Y8Ni (P-62m)

The starting structure is a calculated one from the Open Quantum Materials Database.

VASP relaxed the cell in PBEsol, with PBE PAW potentials (Ni, Y_sv), a 450 eV cutoff, Gaussian smearing of 0.1 eV. That geometry also served for the hybrid HSE06 (VASP). A copy was also relaxed with the machine-learned potential SevenNet-l3i5.

Computing times, on virtual CPUs of a shared Intel Xeon server
Method | k-points | One run
PBEsol (VASP) | 4×4×9 | not given
r2SCAN (Quantum ESPRESSO) | 4×4×9 | 16 min on 8 CPUs
MGGAC (VASP) | 4×4×9 | not given
HSE06 (VASP) | 4×4×8 | not given
SevenNet-l3i5 | n/a | under 1 s on 1 CPU
PBEsol+DMFT (w2dynamics) | 10×4×4 | not given
One run is the wall time to compute the 9-atom cell from scratch, at fixed geometry with those k-points, plus any analysis of its bands, orbitals and charges, which differs between methods. HSE06 (VASP) takes its exact exchange from every second k-point along each axis. DMFT's k-points and times are for primitive cells, which can have fewer atoms, and one run covers its bands and all the iterations of its loop.

The properties listed below are for a state with no moment on Ni. HSE06 tends to make a metal's bands too wide and its moments too large, so a GGA is often nearer to measurement. The density of states is a broadened average over interpolated bands, and can be 20% or more from the value at the Fermi level itself.

The crystal is hexagonal (P-62m). Its primitive cell in extended XYZ format, in Å:
9
Lattice="8.9904 0 0 -4.4952 7.786 0 0 0 3.6017" pbc="T T T"
Ni 0 0 1.801
Y 0 5.191 0
Y 4.495 2.595 0
Y 2.124 0 0
Y 3.433 5.946 0
Y -1.062 1.84 0
Y 5.482 0 1.801
Y 1.754 3.038 1.801
Y -2.741 4.748 1.801

Property | Method and value
Formation energy (eV/atom) | PBEsol gives −0.089, SevenNet-l3i5 gives −0.065
Volume per atom (Å³) | PBEsol gives 28.01, SevenNet-l3i5 gives 29.84
Density of states at E_F (states/eV per atom) | PBEsol gives 1.27, HSE06 gives 0.88

It has no band gap in PBEsol, and the states at the Fermi level are mainly Y d and Y p. It has none in HSE06 either. Dynamical mean-field theory (PBEsol+DMFT in w2dynamics; U = 8.5 eV and J = 0.93 eV on Ni d) describes the paramagnet at 600 K. Such results depend on U and J. The paramagnet is a Fermi liquid. It has a mass enhancement of 1.0 and no large unscreened d moment.

At 0 K, SevenNet-l3i5 finds a vibration that is very soft or unstable.